Relaxed structures: Sc4Ag2MgAl

A uniaxial stress strained Sc4Ag2MgAl along [11-20]. Positive strain is tensile. Indices refer to the conventional cell of the ordered crystal (R-3m). On the cubic axes of the simpler crystal in which Al and Mg aren't told apart, [11-20] is of the type <110>. The atoms and the rest of the lattice relaxed, so that the only stress is the imposed one.

Sc4Ag2MgAl (R-3m), +0.75% uniaxial strain along [11-20], relaxed in r2SCAN (VASP):
{"group": "C2/m", "cell": {"a": 8.432, "b": 4.922, "c": 8.46, "beta": 108.91}, "sites": [["Ag", "4i", 0.2436, 0.5, 0.2325], ["Al", "2d", 0, 0.5, 0.5], ["Mg", "2a", 0, 0, 0], ["Sc", "4i", 0.1208, 0.5, 0.8621], ["Sc", "4i", 0.1292, 0, 0.3877]]}

Sc4Ag2MgAl (R-3m), +0.75% uniaxial strain along [11-20], relaxed in PBEsol (VASP):
{"group": "C2/m", "cell": {"a": 8.349, "b": 4.874, "c": 8.373, "beta": 108.89}, "sites": [["Ag", "4i", 0.2445, 0.5, 0.2352], ["Al", "2d", 0, 0.5, 0.5], ["Mg", "2a", 0, 0, 0], ["Sc", "4i", 0.121, 0.5, 0.8626], ["Sc", "4i", 0.1291, 0, 0.3873]]}

Sc4Ag2MgAl (R-3m), +1.5% uniaxial strain along [11-20], relaxed in r2SCAN (VASP):
{"group": "C2/m", "cell": {"a": 8.405, "b": 4.959, "c": 8.428, "beta": 108.46}, "sites": [["Ag", "4i", 0.2432, 0.5, 0.2325], ["Al", "2d", 0, 0.5, 0.5], ["Mg", "2a", 0, 0, 0], ["Sc", "4i", 0.1209, 0.5, 0.8621], ["Sc", "4i", 0.1294, 0, 0.3879]]}

Sc4Ag2MgAl (R-3m), +1.5% uniaxial strain along [11-20], relaxed in PBEsol (VASP):
{"group": "C2/m", "cell": {"a": 8.321, "b": 4.91, "c": 8.34, "beta": 108.42}, "sites": [["Ag", "4i", 0.244, 0.5, 0.2352], ["Al", "2d", 0, 0.5, 0.5], ["Mg", "2a", 0, 0, 0], ["Sc", "4i", 0.121, 0.5, 0.8627], ["Sc", "4i", 0.1293, 0, 0.3875]]}

Sc4Ag2MgAl (R-3m), +2.25% uniaxial strain along [11-20], relaxed in r2SCAN (VASP):
{"group": "C2/m", "cell": {"a": 8.381, "b": 4.995, "c": 8.4, "beta": 108.07}, "sites": [["Ag", "4i", 0.2429, 0.5, 0.2326], ["Al", "2d", 0, 0.5, 0.5], ["Mg", "2a", 0, 0, 0], ["Sc", "4i", 0.1209, 0.5, 0.8622], ["Sc", "4i", 0.1295, 0, 0.3881]]}

Sc4Ag2MgAl (R-3m), +2.25% uniaxial strain along [11-20], relaxed in PBEsol (VASP):
{"group": "C2/m", "cell": {"a": 8.296, "b": 4.947, "c": 8.31, "beta": 107.99}, "sites": [["Ag", "4i", 0.2436, 0.5, 0.2353], ["Al", "2d", 0, 0.5, 0.5], ["Mg", "2a", 0, 0, 0], ["Sc", "4i", 0.1211, 0.5, 0.8628], ["Sc", "4i", 0.1294, 0, 0.3878]]}

Sc4Ag2MgAl (R-3m), +2.25% uniaxial strain along [11-20], other dimensions held, relaxed in r2SCAN (VASP):
{"group": "C2/m", "cell": {"a": 8.462, "b": 4.995, "c": 8.494, "beta": 109.4}, "sites": [["Ag", "4i", 0.2457, 0.5, 0.2318], ["Al", "2d", 0, 0.5, 0.5], ["Mg", "2a", 0, 0, 0], ["Sc", "4i", 0.1197, 0.5, 0.8619], ["Sc", "4i", 0.1295, 0, 0.3884]]}

Sc4Ag2MgAl (R-3m), +2.25% uniaxial strain along [11-20], other dimensions held, relaxed in PBEsol (VASP):
{"group": "C2/m", "cell": {"a": 8.379, "b": 4.947, "c": 8.408, "beta": 109.4}, "sites": [["Ag", "4i", 0.2466, 0.5, 0.2345], ["Al", "2d", 0, 0.5, 0.5], ["Mg", "2a", 0, 0, 0], ["Sc", "4i", 0.1198, 0.5, 0.8625], ["Sc", "4i", 0.1294, 0, 0.3882]]}
